CsLi2TeBr (I4mm)

CsLi2TeBr was modelled from CsLi2TeCl (I4mm) by replacing Cl by Br.

Method
Quantum ESPRESSO relaxed the cell in PBEsol, with GBRV 1.5 ultrasoft PBEsol pseudopotentials, cutoffs of 40 Ry for the orbitals and 320 Ry for the density, and Gaussian smearing of 0.02 eV. That geometry also served for the hybrid HSE06 (VASP).

Computing times, on virtual CPUs of a shared Intel Xeon server
Method | k-points | One run
PBEsol (Quantum ESPRESSO) | 6×6×6 | 2.3 min on 1 CPU
r2SCAN (VASP) | 6×6×6 | not given
r2SCAN-L (VASP) | 6×6×6 | not given
r2SCAN0 (VASP) | 4×4×4 | not given
HSE06 (VASP) | 4×4×4 | not given
One run is the wall time to compute the 5-atom cell from scratch, at fixed geometry with those k-points, plus any analysis of its bands, orbitals and charges, which differs between methods.

Spin-orbit coupling is left out of the properties listed below, though the crystal holds Te. The formation energy's elemental references include the Br2 molecule. For the thermal conductivity, force constants were fitted to randomly displaced supercells, with k-meshes of their own, for the phonons' Boltzmann equation with three-phonon, four-phonon and isotope scattering. The crystal is perfect, ordered and at its 0 K volume, and conduction and scattering by electrons are left out. With PBEsol, half of about 90 measured crystals came within a fifth and nine in ten within a factor of 1.7, not counting the softest and most anharmonic, for which no value is given. Heat that tunnels between modes is added, by Wigner's formula. Where vibrations are sensitive to thermal motion, as here, PBEsol has typically come out a sixth too low. A random alloy can conduct several times less than an ordered one, and tens of times less if its masses differ widely. A learned potential lacks long-range dipole forces, and is typically 10 to 25% from DFT.

Properties
Band gap (eV): PBEsol gives 2.52, HSE06 gives 3.50
Formation energy (eV/atom): PBEsol gives −1.338
Volume per atom (Å³): PBEsol gives 29.83
Mean lattice thermal conductivity at 300 K (W/(m K)): PBEsol gives 0.685

In PBEsol the gap is indirect; the valence edge is mainly Te p. r2SCAN0 typically makes a semiconductor's gap 0.7 eV too wide. The hybrid r2SCAN0 in the program VASP disagrees on the band gap, giving 4.47 eV. Local-orbital LDA in the program SIESTA disagrees on the volume per atom, giving 27.72 Å³.

Stability
At 0 K, PBEsol finds no imaginary vibration at the zone centre.

Structure
The crystal is tetragonal, I4mm (No. 107), with a = 4.553 Å, c = 14.392 Å. Its sites are Li 4b (0, 1/2, 0.2591); Br 2a (0, 0, 0.6588); Te 2a (0, 0, 0.3577); Cs 2a (0, 0, 0.0004).